TiNb2Pt (P42/mmc)

The starting structure is a calculated one from the Open Quantum Materials Database.

Method
The geometry is from r2SCAN (our DFT code, 500 eV cutoff) under symmetry constraints. Values from PBEsol (our DFT code) follow a separate relaxation.

Computing times, on virtual CPUs of a shared AMD EPYC server
Method | k-points | One run
r2SCAN (our DFT code) | 8×8×8 | 63 s on 1 CPU
PBEsol (our DFT code) | 8×8×8 | 50 s on 1 CPU
MS1 (VASP) | 8×8×8 | not given
rSCAN (VASP) | 8×8×8 | not given
HSE06 (our DFT code) | 7×7×7 | 40 s on 8 CPUs
PBEsol+DMFT (w2dynamics) | 8×8×8 | not given
One run is the wall time to compute the 8-atom cell from scratch, at fixed geometry with those k-points, plus any analysis of its bands, orbitals and charges, which differs between methods. DMFT's k-points and times are for primitive cells, which can have fewer atoms, and one run covers its bands and all the iterations of its loop.

The resistivity is only the part that phonons cause in a perfect, ordered crystal, by the Boltzmann equation with harmonic phonons and no thermal expansion. In tests, half of 74 compounds measured 1.1 to 2 times r2SCAN's value, or 1.2 to 2.1 times PBEsol's, in part from their defects. A quarter measured more, carbides often several times as much, and a few about a third less than was computed. Spin-orbit coupling is left out, and can matter with Pt: in tests with Ta, W, Re, Ir and Pt, leaving it out put the resistivity 4 to 36% low. The mean over directions is the inverse of the mean conductivity, and is near a polycrystal's value.

Properties
Property | Method and value
Formation energy (eV/atom) | r2SCAN gives −0.574, PBEsol gives −0.538
Volume per atom (Å³) | r2SCAN gives 16.85, PBEsol gives 16.47
Resistivity from phonons at 300 K (mean over directions), in μΩ cm | r2SCAN gives 42.1, PBEsol gives 39.2
Bulk modulus (GPa) | PBEsol gives 209

It has no band gap in r2SCAN, and the states at the Fermi level are mainly Nb d and Ti d. It has none in HSE06 either. Dynamical mean-field theory (PBEsol+DMFT in w2dynamics; U = 3 eV and J = 0.48 eV on Nb d; U = 3.7 eV and J = 0.57 eV on Ti d) describes the paramagnet at 600 K. Such results depend on U and J. The paramagnet is a Fermi liquid. It has a mass enhancement of 1.1 and no large unscreened d moment.

Stability
At 0 K, r2SCAN finds no imaginary vibration in a supercell of 64 atoms.

Structure
The crystal is tetragonal (P42/mmc). Its primitive cell in extended XYZ format, in Å:
8
Lattice="5.13 0 0 0 5.13 0 0 0 5.1214" pbc="T T T"
Ti 0 0 1.28
Ti 0 0 3.841
Nb 1.279 2.565 2.561
Nb 3.851 2.565 2.561
Nb 2.565 1.279 0
Nb 2.565 3.851 0
Pt 0 2.565 0
Pt 2.565 0 2.561